Hexagonal Na5LiTe6 from first principles

This crystal was modelled from Na5LiS6 (Amm2; itself made from NaS by substitution) by replacing S by Te.

PBEsol: plane-wave DFT (GPAW), gave the structure
PET-OMat-S: machine-learned potential, relaxed for itself

Computing times, on virtual CPUs of a shared server
Method | k-points | One run
PBEsol (GPAW) | 6×5×5 | 2.3 min on 4 CPUs
r2SCAN (VASP) | 6×5×5 | not given
PET-OMat-S | n/a | under 1 s on 1 CPU
One run is the wall time to compute the 12-atom cell from scratch, at fixed geometry with those k-points, plus any analysis of its bands, orbitals and charges, which differs between methods.

The density of states is a broadened average over interpolated bands, and can be 20% or more from the value at the Fermi level itself.

data_Na5LiTe6
_symmetry_space_group_name_H-M 'P-62m'
_symmetry_Int_Tables_number 189
_cell_length_a 8.287
_cell_length_b 8.287
_cell_length_c 6.111
_cell_angle_alpha 90
_cell_angle_beta 90
_cell_angle_gamma 120
loop_
_atom_site_label
_atom_site_fract_x
_atom_site_fract_y
_atom_site_fract_z
Li1 0 0 0.5
Na1 0 0.3498 0
Na2 0.3333 0.6667 0.5
Te1 0 0.6867 0.2525

At 0 K, PET-OMat-S finds almost no stiffness against one strain.

Method | Formation energy (eV/atom) | Volume per atom (Å³) | Density of states within 0.4 eV of E_F (states/eV per atom)
PBEsol | −0.668 | 30.29 | 0.36
PET-OMat-S | −0.693 | 32.31 | n/a

It has no band gap in PBEsol, and the states at the Fermi level are mainly Te p.